Relaxed structures: Na3HgF6

Hydrostatic pressure was applied to Na3HgF6. The atoms and the lattice relaxed at each pressure.

Na3HgF6 (R3), relaxed in optPBE-vdW (VASP):
{"group": "R3", "cell": {"a": 5.824, "c": 15.289}, "sites": [["F", "9b", 0.004, 0.7081, 0.3933], ["F", "9b", 0.018, 0.3112, 0.8946], ["Hg", "3a", 0, 0, 0.2967], ["Na", "3a", 0, 0, 0.0003], ["Na", "3a", 0, 0, 0.5046], ["Na", "3a", 0, 0, 0.7904]]}

Na3HgF6 (R3), relaxed in r2SCAN+D3(BJ)-ATM (our DFT code):
{"group": "R3", "cell": {"a": 5.715, "c": 14.95}, "sites": [["F", "9b", 0.042, 0.3538, 0.7721], ["F", "9b", 0.0445, 0.6729, 0.2739], ["Hg", "3a", 0, 0, 0.703], ["Na", "3a", 0, 0, 0.209], ["Na", "3a", 0, 0, 0.4949], ["Na", "3a", 0, 0, 0.9994]]}

Na3HgF6 (R3), relaxed in HSE06 (our DFT code):
{"group": "R3", "cell": {"a": 5.769, "c": 15.279}, "sites": [["F", "9b", 0.0078, 0.7142, 0.3914], ["F", "9b", 0.0139, 0.3743, 0.562], ["Hg", "3a", 0, 0, 0.2983], ["Na", "3a", 0, 0, 0.0003], ["Na", "3a", 0, 0, 0.5054], ["Na", "3a", 0, 0, 0.7913]]}

Na3HgF6 (R3), relaxed in HSE12s (our DFT code):
{"group": "R3", "cell": {"a": 5.726, "c": 15.183}, "sites": [["F", "9b", 0.0406, 0.3474, 0.7712], ["F", "9b", 0.0475, 0.6745, 0.2754], ["Hg", "3a", 0, 0, 0.7017], ["Na", "3a", 0, 0, 0.2084], ["Na", "3a", 0, 0, 0.4948], ["Na", "3a", 0, 0, 0.9999]]}

Na3HgF6 (R3), relaxed in BLYP (SIESTA):
{"group": "R3", "cell": {"a": 5.868, "c": 15.286}, "sites": [["F", "9b", 0.0053, 0.7101, 0.3932], ["F", "9b", 0.0189, 0.3091, 0.8943], ["Hg", "3a", 0, 0, 0.296], ["Na", "3a", 0, 0, 0.0017], ["Na", "3a", 0, 0, 0.5064], ["Na", "3a", 0, 0, 0.7892]]}

Na3HgF6 (R3), at 4 GPa, relaxed in r2SCAN (our DFT code):
{"group": "R3", "cell": {"a": 5.652, "c": 14.312}, "sites": [["F", "9b", 0.0044, 0.7087, 0.394], ["F", "9b", 0.0158, 0.307, 0.8937], ["Hg", "3a", 0, 0, 0.2944], ["Na", "3a", 0, 0, 0.0024], ["Na", "3a", 0, 0, 0.507], ["Na", "3a", 0, 0, 0.7888]]}

Na3HgF6 (R3), at 4 GPa, relaxed in PBEsol (our DFT code):
{"group": "R3", "cell": {"a": 5.667, "c": 14.413}, "sites": [["F", "9b", 0.0432, 0.3566, 0.7732], ["F", "9b", 0.0433, 0.672, 0.273], ["Hg", "3a", 0, 0, 0.7046], ["Na", "3a", 0, 0, 0.2115], ["Na", "3a", 0, 0, 0.4922], ["Na", "3a", 0, 0, 0.9972]]}

Na3HgF6 (R3), at 4 GPa, relaxed in optPBE-vdW (VASP):
{"group": "R3", "cell": {"a": 5.738, "c": 14.49}, "sites": [["F", "9b", 0.0385, 0.6686, 0.2719], ["F", "9b", 0.0406, 0.3626, 0.7731], ["Hg", "3a", 0, 0, 0.7063], ["Na", "3a", 0, 0, 0.2122], ["Na", "3a", 0, 0, 0.4933], ["Na", "3a", 0, 0, 0.9975]]}

Na3HgF6 (R3), at 4 GPa, relaxed in HSE06 (our DFT code):
{"group": "R3", "cell": {"a": 5.663, "c": 14.595}, "sites": [["F", "9b", 0.0408, 0.3542, 0.7726], ["F", "9b", 0.0437, 0.6728, 0.2737], ["Hg", "3a", 0, 0, 0.7039], ["Na", "3a", 0, 0, 0.2101], ["Na", "3a", 0, 0, 0.4933], ["Na", "3a", 0, 0, 0.9981]]}

Na3HgF6 (R3), at 4 GPa, relaxed in HSE12s (our DFT code):
{"group": "R3", "cell": {"a": 5.624, "c": 14.538}, "sites": [["F", "9b", 0.0404, 0.3541, 0.7724], ["F", "9b", 0.0437, 0.6728, 0.2738], ["Hg", "3a", 0, 0, 0.7038], ["Na", "3a", 0, 0, 0.2096], ["Na", "3a", 0, 0, 0.4937], ["Na", "3a", 0, 0, 0.9984]]}

Na3HgF6 (R3), at 4 GPa, relaxed in BLYP (SIESTA):
{"group": "R3", "cell": {"a": 5.792, "c": 14.501}, "sites": [["F", "9b", 0.0031, 0.7071, 0.3948], ["F", "9b", 0.0129, 0.3029, 0.8931], ["Hg", "3a", 0, 0, 0.2932], ["Na", "3a", 0, 0, 0.0041], ["Na", "3a", 0, 0, 0.5084], ["Na", "3a", 0, 0, 0.7864]]}

Na3HgF6 (R3), at 8 GPa, relaxed in r2SCAN (our DFT code):
{"group": "R3", "cell": {"a": 5.635, "c": 13.509}, "sites": [["F", "9b", 0.0023, 0.7077, 0.3953], ["F", "9b", 0.0109, 0.3008, 0.8928], ["Hg", "3a", 0, 0, 0.2904], ["Na", "3a", 0, 0, 0.0057], ["Na", "3a", 0, 0, 0.511], ["Na", "3a", 0, 0, 0.7844]]}

Na3HgF6 (R3), at 8 GPa, relaxed in PBEsol (our DFT code):
{"group": "R3", "cell": {"a": 5.642, "c": 13.595}, "sites": [["F", "9b", 0.0033, 0.7085, 0.395], ["F", "9b", 0.0147, 0.3037, 0.8924], ["Hg", "3a", 0, 0, 0.2915], ["Na", "3a", 0, 0, 0.006], ["Na", "3a", 0, 0, 0.5118], ["Na", "3a", 0, 0, 0.7843]]}

Na3HgF6 (R3), at 8 GPa, relaxed in optPBE-vdW (VASP):
{"group": "R3", "cell": {"a": 5.723, "c": 13.6}, "sites": [["F", "9b", 0.0002, 0.7046, 0.3961], ["F", "9b", 0.0065, 0.2977, 0.8928], ["Hg", "3a", 0, 0, 0.2891], ["Na", "3a", 0, 0, 0.0061], ["Na", "3a", 0, 0, 0.5111], ["Na", "3a", 0, 0, 0.7828]]}

Na3HgF6 (R3), at 8 GPa, relaxed in HSE06 (our DFT code):
{"group": "R3", "cell": {"a": 5.616, "c": 13.924}, "sites": [["F", "9b", 0.0415, 0.36, 0.7735], ["F", "9b", 0.0417, 0.6708, 0.2724], ["Hg", "3a", 0, 0, 0.7067], ["Na", "3a", 0, 0, 0.2129], ["Na", "3a", 0, 0, 0.4908], ["Na", "3a", 0, 0, 0.996]]}

Na3HgF6 (R3), at 8 GPa, relaxed in HSE12s (our DFT code):
{"group": "R3", "cell": {"a": 5.577, "c": 13.905}, "sites": [["F", "9b", 0.0411, 0.3597, 0.7733], ["F", "9b", 0.0416, 0.6707, 0.2726], ["Hg", "3a", 0, 0, 0.7064], ["Na", "3a", 0, 0, 0.2123], ["Na", "3a", 0, 0, 0.4914], ["Na", "3a", 0, 0, 0.9965]]}

Na3HgF6 (R3), at 8 GPa, relaxed in BLYP (SIESTA):
{"group": "R3", "cell": {"a": 5.762, "c": 13.708}, "sites": [["F", "9b", 0.0075, 0.297, 0.8924], ["F", "9b", 0.0387, 0.6667, 0.063], ["Hg", "3a", 0, 0, 0.2892], ["Na", "3a", 0, 0, 0.0066], ["Na", "3a", 0, 0, 0.5116], ["Na", "3a", 0, 0, 0.7821]]}

Na3HgF6 (R3), at 12 GPa, relaxed in r2SCAN (our DFT code):
{"group": "R3", "cell": {"a": 5.644, "c": 12.702}, "sites": [["F", "9b", 0.0007, 0.7077, 0.3964], ["F", "9b", 0.0071, 0.2957, 0.8921], ["Hg", "3a", 0, 0, 0.2853], ["Na", "3a", 0, 0, 0.0096], ["Na", "3a", 0, 0, 0.5164], ["Na", "3a", 0, 0, 0.7788]]}

Na3HgF6 (R3), at 12 GPa, relaxed in PBEsol (our DFT code):
{"group": "R3", "cell": {"a": 5.648, "c": 12.766}, "sites": [["F", "9b", 0.0018, 0.7083, 0.3961], ["F", "9b", 0.0104, 0.2982, 0.8915], ["Hg", "3a", 0, 0, 0.2866], ["Na", "3a", 0, 0, 0.01], ["Na", "3a", 0, 0, 0.5173], ["Na", "3a", 0, 0, 0.7788]]}

Na3HgF6 (R3), at 12 GPa, relaxed in optPBE-vdW (VASP):
{"group": "R3", "cell": {"a": 5.732, "c": 12.745}, "sites": [["F", "9b", 0.0028, 0.2925, 0.8923], ["F", "9b", 0.0391, 0.6677, 0.0638], ["Hg", "3a", 0, 0, 0.2836], ["Na", "3a", 0, 0, 0.0102], ["Na", "3a", 0, 0, 0.5167], ["Na", "3a", 0, 0, 0.777]]}

Na3HgF6 (R3), at 12 GPa, relaxed in HSE06 (our DFT code):
{"group": "R3", "cell": {"a": 5.61, "c": 13.194}, "sites": [["F", "9b", 0.0024, 0.7079, 0.3953], ["F", "9b", 0.0109, 0.3014, 0.8924], ["Hg", "3a", 0, 0, 0.2894], ["Na", "3a", 0, 0, 0.0071], ["Na", "3a", 0, 0, 0.5134], ["Na", "3a", 0, 0, 0.7826]]}

Na3HgF6 (R3), at 12 GPa, relaxed in HSE12s (our DFT code):
{"group": "R3", "cell": {"a": 5.569, "c": 13.209}, "sites": [["F", "9b", 0.0022, 0.7076, 0.3952], ["F", "9b", 0.0108, 0.3018, 0.8926], ["Hg", "3a", 0, 0, 0.29], ["Na", "3a", 0, 0, 0.0063], ["Na", "3a", 0, 0, 0.5125], ["Na", "3a", 0, 0, 0.7836]]}

Na3HgF6 (R3), at 12 GPa, relaxed in BLYP (SIESTA):
{"group": "R3", "cell": {"a": 5.749, "c": 13.023}, "sites": [["F", "9b", 0.0035, 0.2926, 0.8919], ["F", "9b", 0.0396, 0.669, 0.0644], ["Hg", "3a", 0, 0, 0.2854], ["Na", "3a", 0, 0, 0.0086], ["Na", "3a", 0, 0, 0.5154], ["Na", "3a", 0, 0, 0.7774]]}

Na3HgF6 (R3), at 16 GPa, relaxed in r2SCAN (our DFT code):
{"group": "R3", "cell": {"a": 5.644, "c": 12.089}, "sites": [["F", "9b", 0.0042, 0.2921, 0.8918], ["F", "9b", 0.0412, 0.6672, 0.064], ["Hg", "3a", 0, 0, 0.2809], ["Na", "3a", 0, 0, 0.0126], ["Na", "3a", 0, 0, 0.5209], ["Na", "3a", 0, 0, 0.7742]]}

Na3HgF6 (R3), at 16 GPa, relaxed in PBEsol (our DFT code):
{"group": "R3", "cell": {"a": 5.646, "c": 12.127}, "sites": [["F", "9b", 0.0003, 0.7077, 0.3972], ["F", "9b", 0.0069, 0.2942, 0.8912], ["Hg", "3a", 0, 0, 0.2822], ["Na", "3a", 0, 0, 0.0129], ["Na", "3a", 0, 0, 0.5217], ["Na", "3a", 0, 0, 0.7738]]}

Na3HgF6 (R3), at 16 GPa, relaxed in optPBE-vdW (VASP):
{"group": "R3", "cell": {"a": 5.729, "c": 12.117}, "sites": [["F", "9b", 0.0396, 0.6686, 0.0646], ["F", "9b", 0.0444, 0.3776, 0.5587], ["Hg", "3a", 0, 0, 0.279], ["Na", "3a", 0, 0, 0.0131], ["Na", "3a", 0, 0, 0.5212], ["Na", "3a", 0, 0, 0.7723]]}

Na3HgF6 (R3), at 16 GPa, relaxed in r2SCAN+D3(BJ)-ATM (our DFT code):
{"group": "R3", "cell": {"a": 5.643, "c": 11.98}, "sites": [["F", "9b", 0.0035, 0.2914, 0.8917], ["F", "9b", 0.0414, 0.6676, 0.0642], ["Hg", "3a", 0, 0, 0.2801], ["Na", "3a", 0, 0, 0.013], ["Na", "3a", 0, 0, 0.5217], ["Na", "3a", 0, 0, 0.7731]]}

Na3HgF6 (R3), at 16 GPa, relaxed in HSE06 (our DFT code):
{"group": "R3", "cell": {"a": 5.616, "c": 12.503}, "sites": [["F", "9b", 0.0011, 0.7078, 0.3963], ["F", "9b", 0.0078, 0.2971, 0.8917], ["Hg", "3a", 0, 0, 0.2851], ["Na", "3a", 0, 0, 0.0103], ["Na", "3a", 0, 0, 0.5185], ["Na", "3a", 0, 0, 0.7778]]}

Na3HgF6 (R3), at 16 GPa, relaxed in HSE12s (our DFT code):
{"group": "R3", "cell": {"a": 5.577, "c": 12.533}, "sites": [["F", "9b", 0.0007, 0.7075, 0.3962], ["F", "9b", 0.0079, 0.2976, 0.8919], ["Hg", "3a", 0, 0, 0.2859], ["Na", "3a", 0, 0, 0.0094], ["Na", "3a", 0, 0, 0.5175], ["Na", "3a", 0, 0, 0.7788]]}

Na3HgF6 (R3), at 16 GPa, relaxed in BLYP (SIESTA):
{"group": "R3", "cell": {"a": 5.737, "c": 12.453}, "sites": [["F", "9b", 0.0403, 0.67, 0.0652], ["F", "9b", 0.0449, 0.3781, 0.5585], ["Hg", "3a", 0, 0, 0.2812], ["Na", "3a", 0, 0, 0.0115], ["Na", "3a", 0, 0, 0.5185], ["Na", "3a", 0, 0, 0.7734]]}
